Relaxed structures: Al4PSb3

In strained Al4PSb3, one P atom in 4 was replaced by Si or Ge. All runs used one cell of 32 atoms, in which the atoms and the lattice normal to the strained plane relaxed.

Al4PSb3 (Pmm2), under +2% of biaxial strain in the (001) plane, relaxed in PBEsol (VASP):
{"group": "Pmm2", "cell": {"a": 4.321, "b": 8.661, "c": 5.842}, "sites": [["Al", "1c", 0.5, 0, 0.5124], ["Al", "1d", 0.5, 0.5, 0.4607], ["Al", "2g", 0, 0.2723, 0.0147], ["P", "1b", 0, 0.5, 0.2517], ["Sb", "1a", 0, 0, 0.2468], ["Sb", "2h", 0.5, 0.262, 0.7494]]}

Si substituting for P in Al4PSb3 (Pmm2), under +2% of biaxial strain in the (001) plane, 1 in 4, relaxed in PBEsol (VASP):
{"group": "Fmm2", "cell": {"a": 17.284, "b": 17.322, "c": 11.724}, "sites": [["Al", "8c", 0, 0.1128, 0.7431], ["Al", "8c", 0, 0.1164, 0.2419], ["Al", "8d", 0.1238, 0, 0.5189], ["Al", "8d", 0.1273, 0, 0.021], ["Al", "16e", 0.1251, 0.2494, 0.9936], ["Al", "16e", 0.2497, 0.114, 0.2419], ["P", "4a", 0, 0, 0.6241], ["P", "8d", 0.2478, 0, 0.6237], ["Sb", "8b", 0.25, 0.25, 0.1269], ["Sb", "8c", 0, 0.2479, 0.6276], ["Sb", "16e", 0.1252, 0.1199, 0.376], ["Sb", "16e", 0.1256, 0.1189, 0.875], ["Si", "4a", 0, 0, 0.1236]]}

Ge substituting for P in Al4PSb3 (Pmm2), under +2% of biaxial strain in the (001) plane, 1 in 4, relaxed in PBEsol (VASP):
{"group": "Fmm2", "cell": {"a": 17.284, "b": 17.322, "c": 11.727}, "sites": [["Al", "8c", 0, 0.1124, 0.7435], ["Al", "8c", 0, 0.118, 0.2425], ["Al", "8d", 0.1233, 0, 0.5186], ["Al", "8d", 0.1287, 0, 0.0205], ["Al", "16e", 0.1251, 0.2495, 0.994], ["Al", "16e", 0.2498, 0.1141, 0.2419], ["Ge", "4a", 0, 0, 0.1236], ["P", "4a", 0, 0, 0.6241], ["P", "8d", 0.247, 0, 0.6239], ["Sb", "8b", 0.25, 0.25, 0.1267], ["Sb", "8c", 0, 0.247, 0.6271], ["Sb", "16e", 0.1253, 0.1199, 0.3757], ["Sb", "16e", 0.1256, 0.1191, 0.875]]}
